Computed properties of Ni2SSe3 (C2/m)

Ni2SSe3 was modelled from Ni2TeSe3 (R-3m) by rearranging the Se and Te atoms into a pattern of space group C2/m, then replacing Te by S.

The geometry is from r2SCAN+D3(BJ) (VASP, 450 eV cutoff) under symmetry constraints. Values from rev-vdW-DF2 (VASP) follow a separate relaxation.

Computing times, on virtual CPUs of a shared Intel Xeon server
Method | k-points | One run
r2SCAN+D3(BJ) (VASP) | 6×7×7 | not given
r2SCAN+D3(BJ) (GPAW) | 6×7×7 | 19 min on 8 CPUs
rev-vdW-DF2 (VASP) | 6×7×7 | not given
MS0 (VASP) | 6×7×7 | not given
PBEsol+DMFT (w2dynamics) | 6×6×6 | not given
One run is the wall time to compute the 12-atom cell from scratch, at fixed geometry with those k-points, plus any analysis of its bands, orbitals and charges, which differs between methods. DMFT's k-points and times are for primitive cells, which can have fewer atoms, and one run covers its bands and all the iterations of its loop.

The properties listed below are for a state with no moment on Ni. The formation energy's elemental references include the S8 molecule. The density of states is a broadened average over interpolated bands, and can be 20% or more from the value at the Fermi level itself.

The crystal is monoclinic (C2/m). Its primitive cell in fractional coordinates:
a, b, c = 7.772, 5.999, 5.999 Å; α, β, γ = 71.17°, 59.3°, 59.3°
Ni 0.9936 0.0044 0.0044
Ni 0.5 0.4904 0.0096
Ni 0.0064 0.4956 0.4956
Ni 0.5 0.0096 0.4904
Se 0.8362 0.2023 0.7018
Se 0.1638 0.7982 0.2977
Se 0.8362 0.7018 0.2023
Se 0.1638 0.2977 0.7982
Se 0.3322 0.7137 0.7137
Se 0.6678 0.7863 0.7863
S 0.6683 0.2791 0.2791
S 0.3317 0.2209 0.2209

Formation energy (eV/atom): r2SCAN+D3(BJ) gives −0.356, rev-vdW-DF2 gives −0.336
Volume per atom (Å³): r2SCAN+D3(BJ) gives 17.17, rev-vdW-DF2 gives 17.23
Density of states within 0.4 eV of E_F (states/eV per atom): r2SCAN+D3(BJ) gives 0.44, rev-vdW-DF2 gives 0.49

It has no band gap in r2SCAN+D3(BJ), and the states at the Fermi level are mainly Ni d and Se p. Dynamical mean-field theory (PBEsol+DMFT in w2dynamics; U = 8.5 eV and J = 0.93 eV on Ni d; a static U of 3 eV on S p and 3 eV on Se p) describes the paramagnet at 600 K. Such results depend on U and J, and some true Mott insulators stay metals. The paramagnet is a Fermi liquid. It has a mass enhancement of 1.2 and no large unscreened d moment.